Relaxed structures: NbS3

In NbS3, every Nb atom was replaced by V, Sb or Ta. Each began in the structure of NbS3, and the atoms and the lattice relaxed within its symmetry.

NbS3 (Cmcm), unstable to distortion according to a learned potential, relaxed in r2SCAN+D3(BJ):
{"group": "Cmcm", "cell": {"a": 4.882, "b": 17.876, "c": 3.344}, "sites": [["Nb", "4c", 0, 0.1685, 0.75], ["S", "4c", 0, 0.2743, 0.25], ["S", "8g", 0.2382, 0.0869, 0.25]]}

NbS3 (Cmcm), unstable to distortion according to a learned potential, relaxed in rVV10:
{"group": "Cmcm", "cell": {"a": 4.976, "b": 18.038, "c": 3.387}, "sites": [["Nb", "4c", 0, 0.1679, 0.75], ["S", "4c", 0, 0.2742, 0.25], ["S", "8g", 0.2383, 0.086, 0.25]]}

NbS3 (Cmcm), unstable to distortion according to a learned potential, relaxed in HSE06+D3(BJ):
{"group": "Cmcm", "cell": {"a": 4.782, "b": 17.782, "c": 3.285}, "sites": [["Nb", "4c", 0, 0.1708, 0.75], ["S", "4c", 0, 0.2764, 0.25], ["S", "8g", 0.226, 0.0845, 0.25]]}

VS3 (Cmcm), not the ground state, relaxed in r2SCAN+D3(BJ) (doubtful):
{"group": "Cmcm", "cell": {"a": 4.833, "b": 17.637, "c": 3.22}, "sites": [["S", "4c", 0, 0.2736, 0.25], ["S", "8g", 0.2081, 0.0896, 0.25], ["V", "4c", 0, 0.1749, 0.75]]}

VS3 (Cmcm), not the ground state, relaxed in rVV10 (doubtful):
{"group": "Cmcm", "cell": {"a": 4.919, "b": 17.815, "c": 3.27}, "sites": [["S", "4c", 0, 0.2735, 0.25], ["S", "8g", 0.2083, 0.0888, 0.25], ["V", "4c", 0, 0.1744, 0.75]]}

VS3 (Cmcm), not the ground state, relaxed in HSE06+D3(BJ) (doubtful):
{"group": "Cmcm", "cell": {"a": 4.719, "b": 17.275, "c": 3.153}, "sites": [["S", "4c", 0, 0.2744, 0.25], ["S", "8g", 0.2113, 0.0877, 0.25], ["V", "4c", 0, 0.174, 0.75]]}

SbS3 (Cmcm), unstable to distortion according to a learned potential, relaxed in r2SCAN+D3(BJ):
{"group": "Cmcm", "cell": {"a": 5.027, "b": 16.495, "c": 4.204}, "sites": [["S", "4c", 0, 0.2654, 0.25], ["S", "8g", 0.1945, 0.4322, 0.75], ["Sb", "4c", 0, 0.1674, 0.75]]}

SbS3 (Cmcm), unstable to distortion according to a learned potential, relaxed in rVV10:
{"group": "Cmcm", "cell": {"a": 5.114, "b": 16.811, "c": 4.328}, "sites": [["S", "4c", 0, 0.2653, 0.25], ["S", "8g", 0.1934, 0.4346, 0.75], ["Sb", "4c", 0, 0.1684, 0.75]]}

SbS3 (Cmcm), unstable to distortion according to a learned potential, relaxed in HSE06+D3(BJ):
{"group": "Cmcm", "cell": {"a": 4.938, "b": 15.909, "c": 4.178}, "sites": [["S", "4c", 0, 0.265, 0.75], ["S", "8g", 0.197, 0.4334, 0.25], ["Sb", "4c", 0, 0.1651, 0.25]]}

TaS3 (Cmcm), unstable to distortion according to a learned potential, relaxed in r2SCAN+D3(BJ):
{"group": "Cmcm", "cell": {"a": 4.877, "b": 17.868, "c": 3.339}, "sites": [["S", "4c", 0, 0.2734, 0.75], ["S", "8g", 0.2425, 0.0881, 0.75], ["Ta", "4c", 0, 0.1682, 0.25]]}

TaS3 (Cmcm), unstable to distortion according to a learned potential, relaxed in rVV10:
{"group": "Cmcm", "cell": {"a": 4.978, "b": 18.009, "c": 3.385}, "sites": [["S", "4c", 0, 0.2732, 0.75], ["S", "8g", 0.2425, 0.0872, 0.75], ["Ta", "4c", 0, 0.1674, 0.25]]}

TaS3 (Cmcm), unstable to distortion according to a learned potential, relaxed in HSE06+D3(BJ):
{"group": "Cmcm", "cell": {"a": 4.813, "b": 17.372, "c": 3.287}, "sites": [["S", "4c", 0, 0.2745, 0.25], ["S", "8g", 0.2439, 0.0844, 0.25], ["Ta", "4c", 0, 0.1666, 0.75]]}

VS3 (Cmcm), held on the lattice of NbS3, spin-polarized, relaxed in r2SCAN+D3(BJ):
{"group": "Cmcm", "cell": {"a": 4.882, "b": 17.868, "c": 3.344}, "sites": [["S", "4c", 0, 0.2725, 0.25], ["S", "8g", 0.2042, 0.0933, 0.25], ["V", "4c", 0, 0.1764, 0.75]]}

VS3 (Cmcm), held on the lattice of NbS3, spin-polarized, relaxed in rVV10:
{"group": "Cmcm", "cell": {"a": 4.976, "b": 18.037, "c": 3.386}, "sites": [["S", "4c", 0, 0.2723, 0.25], ["S", "8g", 0.2039, 0.0927, 0.25], ["V", "4c", 0, 0.176, 0.75]]}

VS3 (Cmcm), held on the lattice of NbS3, spin-polarized, relaxed in HSE06+D3(BJ):
{"group": "Cmcm", "cell": {"a": 4.78, "b": 17.777, "c": 3.286}, "sites": [["S", "4c", 0, 0.2727, 0.75], ["S", "8g", 0.2076, 0.0935, 0.75], ["V", "4c", 0, 0.1762, 0.25]]}
